Relaxed structures: Sc5PdGa4

In Sc5PdGa4, every Ga atom was replaced by Al, Si or Ge. Each began in the structure of Sc5PdGa4, and the atoms and the lattice relaxed within its symmetry.

Sc5PdGa4 (P4/mmm), relaxed in PBEsol (our DFT code):
{"group": "P4/mmm", "cell": {"a": 3.323, "c": 16.316}, "sites": [["Ga", "2h", 0.5, 0.5, 0.101], ["Ga", "2h", 0.5, 0.5, 0.3028], ["Pd", "1d", 0.5, 0.5, 0.5], ["Sc", "1a", 0, 0, 0], ["Sc", "2g", 0, 0, 0.2019], ["Sc", "2g", 0, 0, 0.4033]]}

Sc5PdGa4 (P4/mmm), relaxed in vdW-DF2 (VASP):
{"group": "P4/mmm", "cell": {"a": 3.429, "c": 16.928}, "sites": [["Ga", "2h", 0.5, 0.5, 0.1008], ["Ga", "2h", 0.5, 0.5, 0.3025], ["Pd", "1d", 0.5, 0.5, 0.5], ["Sc", "1a", 0, 0, 0], ["Sc", "2g", 0, 0, 0.2017], ["Sc", "2g", 0, 0, 0.403]]}

Sc5PdGa4 (P4/mmm), relaxed in HSE06 (our DFT code):
{"group": "P4/mmm", "cell": {"a": 3.362, "c": 16.503}, "sites": [["Ga", "2h", 0.5, 0.5, 0.1011], ["Ga", "2h", 0.5, 0.5, 0.3029], ["Pd", "1d", 0.5, 0.5, 0.5], ["Sc", "1a", 0, 0, 0], ["Sc", "2g", 0, 0, 0.2023], ["Sc", "2g", 0, 0, 0.4039]]}

Sc5PdGa4 (P4/mmm), relaxed in HSE12+SOC (our DFT code):
{"group": "P4/mmm", "cell": {"a": 3.36, "c": 16.473}, "sites": [["Ga", "2h", 0.5, 0.5, 0.1011], ["Ga", "2h", 0.5, 0.5, 0.3029], ["Pd", "1d", 0.5, 0.5, 0.5], ["Sc", "1a", 0, 0, 0], ["Sc", "2g", 0, 0, 0.2023], ["Sc", "2g", 0, 0, 0.4039]]}

Sc5PdAl4 (P4/mmm), relaxed in vdW-DF2 (VASP):
{"group": "P4/mmm", "cell": {"a": 3.431, "c": 16.751}, "sites": [["Al", "2h", 0.5, 0.5, 0.1003], ["Al", "2h", 0.5, 0.5, 0.3011], ["Pd", "1d", 0.5, 0.5, 0.5], ["Sc", "1a", 0, 0, 0], ["Sc", "2g", 0, 0, 0.2006], ["Sc", "2g", 0, 0, 0.4029]]}

Sc5PdAl4 (P4/mmm), relaxed in r2SCAN (our DFT code):
{"group": "P4/mmm", "cell": {"a": 3.38, "c": 16.581}, "sites": [["Al", "2h", 0.5, 0.5, 0.101], ["Al", "2h", 0.5, 0.5, 0.3035], ["Pd", "1d", 0.5, 0.5, 0.5], ["Sc", "1a", 0, 0, 0], ["Sc", "2g", 0, 0, 0.2023], ["Sc", "2g", 0, 0, 0.406]]}

Sc5PdAl4 (P4/mmm), relaxed in HSE12+SOC (our DFT code):
{"group": "P4/mmm", "cell": {"a": 3.378, "c": 16.539}, "sites": [["Al", "2h", 0.5, 0.5, 0.1009], ["Al", "2h", 0.5, 0.5, 0.3028], ["Pd", "1d", 0.5, 0.5, 0.5], ["Sc", "1a", 0, 0, 0], ["Sc", "2g", 0, 0, 0.2021], ["Sc", "2g", 0, 0, 0.4056]]}

Sc5PdSi4 (P4/mmm), unstable to distortion according to a learned potential, relaxed in vdW-DF2 (VASP) (doubtful: the cell's symmetry or starting geometry may have kept it from a lower structure):
{"group": "P4/mmm", "cell": {"a": 3.57, "c": 14.967}, "sites": [["Pd", "1d", 0.5, 0.5, 0.5], ["Sc", "1a", 0, 0, 0], ["Sc", "2g", 0, 0, 0.1977], ["Sc", "2g", 0, 0, 0.3939], ["Si", "2h", 0.5, 0.5, 0.1065], ["Si", "2h", 0.5, 0.5, 0.2929]]}

Sc5PdSi4 (P4/mmm), unstable to distortion according to a learned potential, relaxed in r2SCAN (our DFT code) (doubtful: the cell's symmetry or starting geometry may have kept it from a lower structure):
{"group": "P4/mmm", "cell": {"a": 3.496, "c": 14.661}, "sites": [["Pd", "1d", 0.5, 0.5, 0.5], ["Sc", "1a", 0, 0, 0], ["Sc", "2g", 0, 0, 0.1988], ["Sc", "2g", 0, 0, 0.3957], ["Si", "2h", 0.5, 0.5, 0.1084], ["Si", "2h", 0.5, 0.5, 0.2943]]}

Sc5PdSi4 (P4/mmm), unstable to distortion according to a learned potential, relaxed in HSE12+SOC (our DFT code) (doubtful: the cell's symmetry or starting geometry may have kept it from a lower structure):
{"group": "P4/mmm", "cell": {"a": 3.486, "c": 14.782}, "sites": [["Pd", "1d", 0.5, 0.5, 0.5], ["Sc", "1a", 0, 0, 0], ["Sc", "2g", 0, 0, 0.1993], ["Sc", "2g", 0, 0, 0.3956], ["Si", "2h", 0.5, 0.5, 0.1098], ["Si", "2h", 0.5, 0.5, 0.2938]]}

Sc5PdGe4 (P4/mmm), relaxed in vdW-DF2 (VASP):
{"group": "P4/mmm", "cell": {"a": 3.251, "c": 19.101}, "sites": [["Ge", "2h", 0.5, 0.5, 0.1031], ["Ge", "2h", 0.5, 0.5, 0.3082], ["Pd", "1d", 0.5, 0.5, 0.5], ["Sc", "1a", 0, 0, 0], ["Sc", "2g", 0, 0, 0.2071], ["Sc", "2g", 0, 0, 0.407]]}

Sc5PdGe4 (P4/mmm), relaxed in HSE06 (our DFT code):
{"group": "P4/mmm", "cell": {"a": 3.151, "c": 18.784}, "sites": [["Ge", "2h", 0.5, 0.5, 0.1031], ["Ge", "2h", 0.5, 0.5, 0.3081], ["Pd", "1d", 0.5, 0.5, 0.5], ["Sc", "1a", 0, 0, 0], ["Sc", "2g", 0, 0, 0.2077], ["Sc", "2g", 0, 0, 0.4071]]}

Sc5PdGe4 (P4/mmm), relaxed in HSE12+SOC (our DFT code):
{"group": "P4/mmm", "cell": {"a": 3.151, "c": 18.748}, "sites": [["Ge", "2h", 0.5, 0.5, 0.1032], ["Ge", "2h", 0.5, 0.5, 0.3082], ["Pd", "1d", 0.5, 0.5, 0.5], ["Sc", "1a", 0, 0, 0], ["Sc", "2g", 0, 0, 0.2079], ["Sc", "2g", 0, 0, 0.4071]]}

Sc5PdAl4 (P4/mmm), held on the lattice of Sc5PdGa4, relaxed in PBEsol (our DFT code):
{"group": "P4/mmm", "cell": {"a": 3.323, "c": 16.318}, "sites": [["Al", "2h", 0.5, 0.5, 0.101], ["Al", "2h", 0.5, 0.5, 0.3034], ["Pd", "1d", 0.5, 0.5, 0.5], ["Sc", "1a", 0, 0, 0], ["Sc", "2g", 0, 0, 0.2022], ["Sc", "2g", 0, 0, 0.4057]]}

Sc5PdAl4 (P4/mmm), held on the lattice of Sc5PdGa4, relaxed in vdW-DF2 (VASP):
{"group": "P4/mmm", "cell": {"a": 3.429, "c": 16.929}, "sites": [["Al", "2h", 0.5, 0.5, 0.1003], ["Al", "2h", 0.5, 0.5, 0.3013], ["Pd", "1d", 0.5, 0.5, 0.5], ["Sc", "1a", 0, 0, 0], ["Sc", "2g", 0, 0, 0.2007], ["Sc", "2g", 0, 0, 0.4032]]}

Sc5PdAl4 (P4/mmm), held on the lattice of Sc5PdGa4, relaxed in r2SCAN (our DFT code):
{"group": "P4/mmm", "cell": {"a": 3.352, "c": 16.486}, "sites": [["Al", "2h", 0.5, 0.5, 0.1009], ["Al", "2h", 0.5, 0.5, 0.3032], ["Pd", "1d", 0.5, 0.5, 0.5], ["Sc", "1a", 0, 0, 0], ["Sc", "2g", 0, 0, 0.2021], ["Sc", "2g", 0, 0, 0.4057]]}

Sc5PdAl4 (P4/mmm), held on the lattice of Sc5PdGa4, relaxed in HSE12+SOC (our DFT code):
{"group": "P4/mmm", "cell": {"a": 3.36, "c": 16.472}, "sites": [["Al", "2h", 0.5, 0.5, 0.1008], ["Al", "2h", 0.5, 0.5, 0.3027], ["Pd", "1d", 0.5, 0.5, 0.5], ["Sc", "1a", 0, 0, 0], ["Sc", "2g", 0, 0, 0.202], ["Sc", "2g", 0, 0, 0.4054]]}
